Relaxed structures: MnFePdNi

Films of MnFePdNi with (110) faces were cut to different thicknesses. Each has the bulk's composition, and bare surfaces. Indices refer to the conventional cell of the ordered crystal (Pmm2). The in-plane lattice was held at the bulk's, and all atoms relaxed.

The (110) surface of MnFePdNi (Pmm2), 4.3 Å film, spin-polarized, relaxed in PBEsol (GPAW):
8
Lattice="5.2986 0 0 0 4.4368 0 0 0 15.1287" pbc="T T F"
Mn 2.695 3.131 6.361
Pd 1.318 0.913 6.548
Fe 5.23 3.131 6.46
Ni 4.004 0.913 6.695
Ni 4.004 3.133 8.433
Pd 1.318 3.133 8.581
Fe 5.23 0.914 8.669
Mn 2.695 0.914 8.768

The (110) surface of MnFePdNi (Pmm2), 6.4 Å film, spin-polarized, relaxed in PBEsol (GPAW):
12
Lattice="5.2986 0 0 0 4.4368 0 0 0 17.2573" pbc="T T F"
Mn 2.689 2.894 6.369
Pd 1.313 0.678 6.461
Ni 4.005 0.638 6.629
Fe 5.199 2.842 6.636
Mn 2.722 1.218 8.629
Fe 5.264 1.218 8.629
Pd 1.36 3.437 8.629
Ni 3.982 3.437 8.629
Ni 4.005 1.798 10.628
Fe 5.199 4.032 10.621
Pd 1.313 1.758 10.796
Mn 2.689 3.979 10.888

The (110) surface of MnFePdNi (Pmm2), 8.5 Å film, spin-polarized, relaxed in PBEsol (GPAW):
16
Lattice="5.2986 0 0 0 4.4368 0 0 0 19.386" pbc="T T F"
Mn 2.696 3.439 6.307
Pd 1.296 1.212 6.547
Fe 5.209 3.432 6.457
Ni 4.016 1.223 6.671
Pd 1.328 3.424 8.529
Ni 3.997 3.403 8.528
Mn 2.713 1.242 8.671
Fe 5.237 1.202 8.752
Fe 5.237 4.062 10.634
Mn 2.713 4.022 10.715
Pd 1.328 1.84 10.857
Ni 3.997 1.861 10.858
Ni 4.016 4.041 12.715
Pd 1.296 4.052 12.839
Fe 5.209 1.832 12.929
Mn 2.696 1.826 13.079
